Tetragonal YIn2AlAs4 from first principles

This crystal was modelled from ScIn2AlN4 (I4/mmm; itself made from ScN by substitution) by replacing Sc by Y, then replacing N by As.

r2SCAN: meta-GGA DFT (VASP), gave the structure
PBEsol: plane-wave DFT (VASP), relaxed for itself
PET-MAD-S 1.6: machine-learned potential, relaxed for itself

Computing times, on virtual CPUs of a shared Intel Xeon server
Method | k-points | One run
r2SCAN (VASP) | 10×10×10 | 2.8 min on 8 CPUs
PBEsol (VASP) | 10×10×10 | 3.9 min on 2 CPUs
SCAN+rVV10 (VASP) | 10×10×10 | 8.4 min on 4 CPUs
HSE06 (VASP) | 5×5×5 | 39 min on 16 CPUs
PET-MAD-S 1.6 | n/a | under 1 s on 1 CPU
One run is the wall time to compute the 8-atom cell from scratch, at fixed geometry with those k-points, plus any analysis of its bands, orbitals and charges, which differs between methods.

A machine-learned potential finds that this structure, once disturbed, distorts and gains at least 42 meV per atom. The density of states is a broadened average over interpolated bands, and can be 20% or more from the value at the Fermi level itself.

data_YIn2AlAs4
_symmetry_space_group_name_H-M 'I4/mmm'
_symmetry_Int_Tables_number 139
_cell_length_a 5.702
_cell_length_b 5.702
_cell_length_c 11.091
_cell_angle_alpha 90
_cell_angle_beta 90
_cell_angle_gamma 90
loop_
_atom_site_label
_atom_site_fract_x
_atom_site_fract_y
_atom_site_fract_z
As1 0 0 0.2289
As2 0 0.5 0
Al1 0 0 0
Y1 0 0 0.5
In1 0 0.5 0.25

At 0 K, PET-MAD-S 1.6 finds it unstable, with imaginary vibration at the zone centre (down to 150i cm⁻¹).

Property | r2SCAN | PBEsol | PET-MAD-S 1.6
Formation energy (eV/atom) | −0.514 | −0.386 | −0.513
Volume per atom (Å³) | 22.53 | 22.13 | 22.63
Bulk modulus (GPa) | n/a | n/a | 75
Density of states at E_F (states/eV per atom) | 0.32 | 0.39 | n/a

It has no band gap in r2SCAN, and the states at the Fermi level are mainly As p.